K2MgZrSe3S (C2/m)

This crystal was derived from K2MgZrS4 (P2/m) by replacing 75% of the S by Se in an ordered pattern, then rearranging the Se and S atoms into a pattern of space group C2/m.

How was it computed?
The geometry is from HSE06 (VASP, 450 eV cutoff) under symmetry constraints. Values from r2SCAN (VASP) and the machine-learned potential PET-OMat-S follow a separate relaxation.

Computing times, on virtual CPUs of a shared Intel Xeon server
Method | k-points | One run
HSE06 (VASP) | 2×2×2 | 9.4 min on 16 CPUs
r2SCAN (VASP) | 4×4×4 | 4.3 min on 8 CPUs
SCAN+rVV10 (VASP) | 4×4×4 | 6.6 min on 4 CPUs
M05 (VASP) | 2×2×2 | 15 min on 12 CPUs
PET-OMat-S | n/a | under 1 s on 1 CPU
One run is the wall time to compute the 16-atom cell from scratch, at fixed geometry with those k-points, plus any analysis of its bands, orbitals and charges, which differs between methods. Semilocal runs correct the energies, forces and stresses of HSE06 (VASP) for a coarse k-mesh, and a single run's time leaves them out.

The formation energy's elemental references include the S8 molecule. The HSE06 k-mesh is coarse, which can put its gap about 0.05 eV off.

What does the calculation predict?
Band gap (eV): HSE06 gives 1.72, r2SCAN gives 1.21
Formation energy (eV/atom): HSE06 gives −1.500, r2SCAN gives −1.586, PET-OMat-S gives −1.344
Volume per atom (Å³): HSE06 gives 25.53, r2SCAN gives 25.53, PET-OMat-S gives 26.07
Bulk modulus (GPa): PET-OMat-S gives 39

In HSE06 the gap is direct in this ordered cell; the valence edge is mainly Se p; the conduction edge is mainly Zr d. M05 typically makes a semiconductor's gap 0.8 eV too wide. The hybrid M05 in the program VASP disagrees on the band gap, giving 2.70 eV.

What is known of its stability?
At 0 K, PET-OMat-S finds no imaginary vibration at the zone centre. In HSE06 another ordering, of space group Pm, lies 12 meV/atom lower.

Where are the atoms?
Monoclinic, C2/m (No. 12), with a = 13.700 Å, b = 7.943 Å, c = 8.771 Å, β = 121.1°
Mg 4f (1/4, 1/4, 1/2)
Se 4i (0.2284, 0, 0.694), 8j (0.0137, 0.249, 0.299)
S 4i (0.2818, 0, 0.321)
K 2a (0, 0, 0), 2b (0, 1/2, 0), 4e (1/4, 1/4, 0)
Zr 2c (0, 0, 1/2), 2d (0, 1/2, 1/2)